Crystal record: ScCu2Ni2In (P-4m2)

This crystal was built from YNi4In (F-43m) by making a 2 + 2 superlattice of Ni and Cu (001) planes, then replacing Y by Sc.

r2SCAN: meta-GGA DFT (VASP), gave the structure
PET-OMat-S: machine-learned potential, relaxed for itself

Computing times, on virtual CPUs of a shared AMD EPYC server
Method | k-points | One run
r2SCAN (VASP) | 7×7×5 | 2.4 min on 16 CPUs
PET-OMat-S | n/a | under 1 s on 1 CPU
One run is the wall time to compute the 12-atom cell from scratch, at fixed geometry with those k-points, plus any analysis of its bands, orbitals and charges, which differs between methods.

The properties listed below are for a state with no moment on Ni. The density of states is a broadened average over interpolated bands, and can be 20% or more from the value at the Fermi level itself.

Property | Method and value
Formation energy (eV/atom) | r2SCAN gives −0.335, PET-OMat-S gives −0.317
Volume per atom (Å³) | r2SCAN gives 13.90, PET-OMat-S gives 14.19
Bulk modulus (GPa) | PET-OMat-S gives 121
Density of states within 0.4 eV of E_F (states/eV per atom) | r2SCAN gives 0.64

It has no band gap in r2SCAN.

At 0 K, PET-OMat-S finds no imaginary vibration in a supercell of 48 atoms.

The crystal is tetragonal (P-4m2). Its primitive cell in POSCAR format:
ScCu2Ni2In
1.0
4.9063 0 0
0 4.9063 0
0 0 6.9277
Cu Ni Sc In
4 4 2 2
Direct
0 0.7484 0.3736
0.2516 0 0.6264
0 0.2516 0.3736
0.7484 0 0.6264
0.5 0.2527 0.8764
0.7473 0.5 0.1236
0.5 0.7473 0.8764
0.2527 0.5 0.1236
0 0 0
0.5 0.5 0.5
0.5 0 0.2415
0 0.5 0.7585